Relaxed structures: Ba4FeNiO8

One point defect at a time was put into Ba4FeNiO8: O vacancy (site 4 of 8); O vacancy (site 8 of 8); Ba vacancy (site 4 of 4). The perfect cell has 28 atoms. Its lattice was held, and the atoms relaxed.

A neutral O vacancy (site 4 of 8) in Ba4FeNiO8 (Pc), 28-atom cell, spin-polarized, relaxed in PBE:
27
Lattice="6.1204 0 0.0761 0 7.7087 0 0.5832 0 10.1827" pbc="T T T"
O 4.94 4.527 0.533
Fe 1.576 0.172 0.824
Ba 1.437 4.539 1.038
O 1.405 1.909 1.069
O 6.168 7.243 1.486
O 3.16 7.483 1.531
Ba 4.862 1.97 1.985
Ba 4.565 5.785 3.122
O 6.271 3.759 3.487
O 3.238 3.302 3.598
Ba 1.82 0.84 4.277
Ni 1.735 4.153 4.303
O 2.145 5.95 4.299
O 5.183 0.586 4.39
Ba 4.916 3.13 5.778
O 1.471 3.327 6.001
Fe 5.006 7.5 5.993
O 4.806 5.785 6.437
O 3.467 0.53 6.497
O 0.458 0.159 6.634
Ba 2.138 5.782 6.995
Ba 1.825 1.867 8.158
O 3.193 4.057 8.808
O 5.436 1.829 9.263
Ni 4.749 3.444 9.427
Ba 5.087 6.882 9.424
O 2.265 7.034 9.429

A neutral O vacancy (site 8 of 8) in Ba4FeNiO8 (Pc), 28-atom cell, spin-polarized, relaxed in PBE:
27
Lattice="6.1204 0 0.0761 0 7.7087 0 0.5832 0 10.1827" pbc="T T T"
Ba 1.514 4.533 0.662
O 4.198 4.439 0.846
Fe 1.581 0.173 0.948
O 1.365 1.903 1.138
O 6.113 7.202 1.393
Ba 4.826 1.986 2
O 3.001 7.582 1.985
O 0.492 4.293 3.116
Ba 4.586 5.773 3.065
O 3.407 3.36 3.88
Ni 1.755 3.885 4.234
O 5.333 0.798 4.449
Ba 1.861 0.902 4.408
O 1.443 3.222 5.87
O 4.542 5.821 5.91
Fe 4.975 7.552 5.927
Ba 4.864 3.213 6.102
O 3.446 0.591 6.469
O 0.432 7.654 6.684
Ba 2.087 5.637 7.125
Ba 1.784 1.848 8.241
O 3.515 3.864 8.409
O 6.549 4.41 8.737
Ni 5.048 3.519 9.397
Ba 5.176 6.837 9.404
O 5.423 1.728 9.474
O 2.492 7.033 9.564
